Relaxed structures from a DFT study of interstitial Mg in BN (F-43m)

They can include metastable forms and reference structures, such as a clean host or a free molecule. Learned potentials proposed many of the starting structures, and made any amorphous part.

A periodic cell (B64MgN64), relaxed in DD-RSH-CAM:
129
Lattice="-7.2194 0 7.2194 0 7.2194 7.2194 -7.2194 7.2194 0" pbc="T T T"
B -3.596 1.814 1.813
B -5.406 3.618 1.809
B -7.187 5.437 1.827
B -8.967 7.268 1.827
B -7.222 9.014 1.809
N -2.694 2.714 2.709
N -4.502 4.524 2.705
N -6.293 6.333 2.72
N -8.095 8.149 2.724
B -7.204 3.62 3.616
B -3.612 3.603 3.595
B -5.405 5.421 3.612
B -1.799 5.417 3.616
B -7.198 7.234 3.623
B -9.027 9.033 3.646
B -5.391 9.019 3.63
B -7.223 10.839 3.638
B -8.967 5.437 3.658
B -10.8 7.277 3.666
N -4.562 2.715 4.415
N -6.331 4.523 4.498
N -2.696 4.509 4.514
N -8.095 6.337 4.537
N -4.498 6.327 4.512
N -9.904 8.132 4.518
N -6.296 8.135 4.521
N -8.098 9.943 4.525
B -5.449 3.576 5.35
B -9.013 3.611 5.416
B -10.815 5.425 5.422
B -7.223 5.42 5.403
B -3.589 5.415 5.394
B -5.392 7.242 5.407
B -1.796 7.216 5.419
B -9.029 7.258 5.422
B -7.205 9.042 5.431
B -8.987 10.844 5.442
B -7.21 12.641 5.43
B -3.828 1.933 5.542
N -4.565 4.507 6.196
N -6.356 2.688 6.295
N -8.114 4.517 6.317
N -9.915 6.323 6.321
N -2.695 6.314 6.33
N -6.331 6.353 6.298
N -11.785 8.027 6.319
N -8.1 8.138 6.33
N -4.495 8.132 6.32
N -9.775 9.938 6.322
N -6.297 9.939 6.326
N -8.09 11.758 6.334
B -3.931 3.063 6.674
B -5.508 5.492 7.137
B -5.449 1.741 7.183
B -9.013 1.807 7.219
B -10.817 3.617 7.225
B -7.233 3.588 7.198
B -12.625 5.421 7.227
B -9.019 5.422 7.22
B -14.423 7.226 7.228
B -10.834 7.208 7.211
B -3.579 7.239 7.216
B -7.224 7.25 7.227
B -5.4 9.037 7.228
B -8.99 9.054 7.232
B -7.201 10.846 7.236
B -8.954 12.675 7.267
Mg -4.169 4.392 7.998
N -8.114 2.71 8.124
N -9.915 4.518 8.124
N -6.314 4.508 8.114
N -11.722 6.318 8.13
N -8.11 6.324 8.121
N -4.481 6.351 8.127
N -13.551 8.111 8.13
N -9.917 8.128 8.115
N -6.303 8.129 8.125
N -2.685 8.133 8.13
N -11.784 9.807 8.113
N -8.091 9.947 8.146
N -4.498 9.935 8.125
N -6.299 11.746 8.132
N -8.066 13.589 8.138
N -9.691 11.924 8.311
B -9.018 3.612 9.03
B -10.823 5.421 9.029
B -7.222 5.429 9.037
B -12.624 7.224 9.029
B -9.018 7.228 9.025
B -5.402 7.235 9.036
B -10.809 9.006 9.024
B -7.21 9.041 9.03
B -12.726 10.75 9.1
B -8.956 10.877 9.064
B -10.613 12.793 9.184
N -8.111 4.515 9.929
N -9.917 6.321 9.927
N -6.304 6.317 9.922
N -11.716 8.124 9.934
N -8.116 8.127 9.923
N -4.499 8.124 9.923
N -9.915 9.943 9.921
N -6.316 9.93 9.916
N -13.551 9.911 9.958
N -11.701 11.739 9.956
N -8.065 11.75 9.977
N -9.851 13.636 10.023
B -10.815 7.223 10.833
B -7.218 7.223 10.831
B -9.016 9.03 10.826
B -5.419 9.023 10.795
B -10.799 10.827 10.848
B -12.622 12.648 10.843
N -8.116 6.317 11.732
N -9.917 8.126 11.732
N -6.32 8.113 11.719
N -11.713 9.932 11.738
N -8.12 9.928 11.725
N -13.521 11.738 11.736
N -9.904 11.742 11.74
N -11.718 13.536 11.729
B -10.811 9.03 12.64
B -7.234 9.012 12.622
B -12.618 10.839 12.645
B -12.639 14.404 12.63
N -8.122 8.118 13.534
N -9.914 9.932 13.539
N -11.717 11.739 13.54
N -13.535 13.528 13.536

A periodic cell (B64MgN64, charge +1, net moment 1 μB), relaxed in r2SCAN:
129
Lattice="-7.2194 0 7.2194 0 7.2194 7.2194 -7.2194 7.2194 0" pbc="T T T"
B -1.79 1.789 0.027
B -3.588 3.587 0.026
B -5.43 5.43 0.019
B -7.222 7.22 0.012
B -3.605 1.805 1.806
B -5.415 3.611 1.809
B -1.806 3.604 1.806
B -7.222 5.418 1.81
B -3.612 5.413 1.809
B -9.026 7.215 1.811
B -5.419 7.22 1.809
B -7.216 9.025 1.81
N -2.71 2.709 2.705
N -4.514 4.513 2.705
N -6.318 6.317 2.708
N -8.123 8.122 2.71
B -3.602 0.022 3.595
B -5.416 1.811 3.608
B -1.808 1.808 3.606
B -7.205 3.606 3.616
B -3.613 3.611 3.611
B -0.024 3.601 3.594
B -9.002 5.417 3.598
B -5.417 5.415 3.613
B -1.812 5.415 3.608
B -7.221 7.22 3.608
B -3.607 7.203 3.616
B -5.418 9.001 3.598
N -4.516 2.709 4.509
N -6.317 4.515 4.511
N -2.711 4.514 4.509
N -8.124 6.321 4.509
N -4.516 6.316 4.511
N -9.929 8.129 4.508
N -6.322 8.123 4.509
N -8.13 9.928 4.508
B -5.426 0.018 5.423
B -7.198 1.796 5.429
B -3.614 1.814 5.415
B -5.416 3.612 5.418
B -1.815 3.614 5.415
B -7.218 5.416 5.413
B -3.613 5.415 5.418
B -0.019 5.425 5.423
B -9.015 7.24 5.404
B -5.418 7.217 5.413
B -1.798 7.197 5.429
B -7.241 9.014 5.404
B -8.962 3.573 5.463
B -10.748 5.505 5.538
B -3.574 8.961 5.463
B -5.505 10.747 5.537
N -6.312 2.706 6.322
N -8.109 4.511 6.33
N -4.52 4.519 6.314
N -6.328 6.327 6.304
N -2.707 6.311 6.322
N -9.905 6.352 6.347
N -11.735 8.128 6.319
N -8.132 8.13 6.308
N -4.513 8.108 6.33
N -9.935 9.934 6.314
N -6.353 9.904 6.347
N -8.129 11.734 6.319
B -5.417 1.814 7.228
B -7.222 3.61 7.217
B -3.62 3.619 7.222
B -9.012 5.411 7.233
B -5.43 5.429 7.202
B -1.815 5.415 7.228
B -10.84 7.246 7.24
B -7.229 7.228 7.205
B -3.611 7.222 7.217
B -9.037 9.036 7.216
B -5.412 9.011 7.233
B -7.247 10.839 7.24
N -8.116 2.704 8.13
N -9.926 4.512 8.121
N -6.363 4.524 8.079
N -11.734 6.319 8.123
N -8.144 6.33 8.104
N -4.525 6.362 8.079
N -13.535 8.123 8.127
N -9.938 8.132 8.118
N -6.332 8.143 8.104
N -2.705 8.115 8.13
N -11.74 9.94 8.121
N -8.133 9.936 8.118
N -4.513 9.925 8.121
N -9.941 11.739 8.122
N -6.32 11.733 8.122
N -8.124 13.534 8.127
B -5.448 3.649 8.98
B -7.267 5.425 8.977
B -3.651 5.447 8.98
B -9.038 7.228 9.023
B -5.426 7.265 8.978
B -10.841 9.029 9.017
B -7.229 9.037 9.023
B -9.03 10.84 9.017
N -11.909 11.907 9.719
N -8.131 4.518 9.914
N -9.93 6.316 9.921
N -6.418 6.416 9.855
N -11.729 8.119 9.926
N -8.125 8.125 9.922
N -4.519 8.13 9.915
N -13.531 9.937 9.929
N -9.873 9.871 9.874
N -6.317 9.929 9.921
N -8.121 11.728 9.926
N -9.938 13.53 9.929
B -5.58 5.577 10.611
B -7.257 7.256 10.827
B -8.996 8.995 10.852
B -10.339 10.338 11.155
Mg -11.65 11.651 11.458
N -8.122 6.316 11.729
N -9.911 8.069 11.747
N -6.317 8.121 11.729
N -8.07 9.909 11.747
N -13.583 11.738 11.717
N -11.738 13.583 11.718
N -11.71 9.814 11.788
N -9.815 11.709 11.788
N -8.114 8.113 13.545
N -13.537 13.536 13.536
N -9.906 9.905 13.573
N -11.728 11.728 13.552

A periodic cell (B64MgN64, charge +1, net moment 1 μB), relaxed in r2SCAN:
129
Lattice="-7.2194 0 7.2194 0 7.2194 7.2194 -7.2194 7.2194 0" pbc="T T T"
B -3.61 3.612 0.004
B -5.417 5.415 0.004
B -3.608 1.811 1.807
B -0.013 1.792 1.804
B -5.417 3.612 1.807
B -1.808 3.612 1.806
B -7.201 5.429 1.821
B -3.612 5.415 1.808
B -5.412 7.217 1.809
B -8.978 7.265 1.817
N -2.703 2.71 2.706
N -4.513 4.515 2.706
N -6.305 6.327 2.718
N -8.106 8.143 2.72
B -1.803 1.818 3.619
B -7.216 3.61 3.614
B -3.615 3.607 3.596
B -0.02 3.62 3.638
B -5.412 5.417 3.609
B -1.808 5.418 3.613
B -7.204 7.228 3.62
B -3.606 7.22 3.613
B -10.827 7.255 3.647
B -5.402 9.013 3.632
B -8.977 5.423 3.657
N -4.528 2.69 4.46
N -6.331 4.511 4.498
N -2.708 4.51 4.51
N -8.106 6.33 4.533
N -4.51 6.321 4.513
N -9.924 8.124 4.513
N -6.31 8.13 4.521
N -8.12 9.936 4.521
B -3.631 1.775 5.386
B -5.462 3.575 5.353
B -10.827 5.415 5.423
B -7.232 5.411 5.403
B -3.596 5.417 5.394
B -9.023 7.228 5.429
B -5.403 7.241 5.405
B -1.809 7.216 5.418
B -7.216 9.036 5.428
B -9.016 10.84 5.421
B -5.413 10.833 5.426
B -7.227 12.635 5.426
N -4.568 4.492 6.205
N -6.354 2.686 6.296
N -8.122 4.512 6.316
N -9.923 6.316 6.319
N -2.71 6.311 6.328
N -6.349 6.352 6.293
N -11.748 8.07 6.3
N -8.12 8.131 6.326
N -4.509 8.129 6.318
N -9.874 9.871 6.261
N -6.315 9.933 6.324
N -8.123 11.739 6.33
B -3.933 3.12 6.733
B -5.537 5.508 7.138
B -5.462 1.741 7.186
B -7.244 3.588 7.2
B -9.028 5.414 7.223
B -14.435 7.221 7.222
B -10.835 7.204 7.218
B -7.24 7.247 7.231
B -3.594 7.242 7.213
B -9.017 9.029 7.232
B -5.414 9.034 7.225
B -7.221 10.838 7.23
B -8.979 12.667 7.261
Mg -4.24 4.431 8.04
N -8.122 2.707 8.122
N -9.925 4.513 8.123
N -6.333 4.51 8.118
N -11.732 6.316 8.125
N -8.123 6.32 8.123
N -4.502 6.364 8.127
N -13.551 8.108 8.121
N -9.927 8.119 8.118
N -6.321 8.128 8.124
N -2.697 8.13 8.127
N -11.788 9.814 8.102
N -8.122 9.94 8.129
N -4.511 9.929 8.124
N -6.315 11.738 8.128
N -8.08 13.581 8.134
N -9.722 11.904 8.297
B -7.237 5.43 9.041
B -9.027 7.221 9.03
B -5.422 7.237 9.037
B -10.815 9.001 9.029
B -7.227 9.033 9.028
B -12.754 10.748 9.117
B -8.979 10.867 9.059
B -10.613 12.793 9.191
N -8.123 4.514 9.929
N -9.929 6.317 9.927
N -6.318 6.316 9.927
N -11.729 8.122 9.931
N -8.128 8.123 9.925
N -4.511 8.121 9.925
N -9.93 9.937 9.921
N -6.323 9.925 9.92
N -13.567 9.904 9.961
N -11.718 11.736 9.974
N -8.08 11.742 9.972
N -9.856 13.634 10.025
B -7.23 7.221 10.833
B -9.028 9.025 10.828
B -5.428 9.016 10.808
B -12.641 12.645 10.849
B -10.812 10.819 10.854
N -8.128 6.314 11.733
N -9.93 8.122 11.732
N -6.327 8.113 11.723
N -11.728 9.927 11.739
N -8.13 9.923 11.726
N -13.539 11.733 11.738
N -9.915 11.737 11.74
N -11.73 13.535 11.731
B -10.824 9.027 12.639
B -7.245 9.008 12.621
B -9.024 10.823 12.637
B -12.647 14.416 12.628
N -8.131 8.116 13.533
N -9.925 9.928 13.538
N -11.73 11.734 13.539
N -13.542 13.53 13.535
B -9.024 9.025 14.436
